Crystal record: K2La2SiC3O12 (Pm)

This crystal was built from KLaC2O6 (Pmn21; itself made from BaCO3 by substitution) by replacing 25% of the C by Si in an ordered pattern.

VASP relaxed the cell in PBEsol, with PBE PAW potentials (C, O, Si, K_sv, La), a 520 eV cutoff, Gaussian smearing of 0.02 eV. A copy was also relaxed with the machine-learned potential SevenNet-0.

Computing times, on virtual CPUs of a shared server
Method | k-points | One run
PBEsol (VASP) | 4×3×3 | 5.4 min on 2 CPUs
SevenNet-0 | n/a | under 1 s on 1 CPU
One run is the wall time to compute the 20-atom cell from scratch, at fixed geometry with those k-points, plus any analysis of its bands, orbitals and charges, which differs between methods.

The formation energy's elemental references include diamond-cubic C.

The crystal is monoclinic (Pm). Its primitive cell in POSCAR format:
K2La2SiC3O12
1.0
5.2915 0 0
0 6.3353 -0.0132
0 -0.0167 8.293
Si C O K La
1 3 12 2 2
Direct
0.5 0.8441 0.772
0 0.7073 0.2344
0.5 0.2937 0.7364
0 0.1465 0.2653
0.7123 0.2999 0.8149
0.2117 0.1525 0.1847
0.247 0.8515 0.6727
0.7875 0.7034 0.3124
0 0.1206 0.4176
0.5 0.2842 0.5804
0 0.7117 0.0783
0.5 0.8842 0.9587
0.7883 0.1525 0.1847
0.2877 0.2999 0.8149
0.2125 0.7034 0.3124
0.753 0.8515 0.6727
0 0.4975 0.5765
0.5 0.4914 0.0916
0.5 0.978 0.4036
0 0.026 0.9158

Property | Method and value
Band gap (eV) | PBEsol gives 3.29
Formation energy (eV/atom) | PBEsol gives −2.289, SevenNet-0 gives −2.273
Volume per atom (Å³) | PBEsol gives 13.90, SevenNet-0 gives 14.73
Harmonic-mean electron mass (m_e) | PBEsol gives 1.003

In PBEsol the gap is indirect; the valence edge is mainly O p; the conduction edge is mainly O p and O s. The hybrid HSE06@PBE in the program GPAW has no result, as it didn't converge within the allowed steps.

At 0 K, SevenNet-0 finds it unstable, with imaginary vibration at the zone centre (down to 117i cm⁻¹).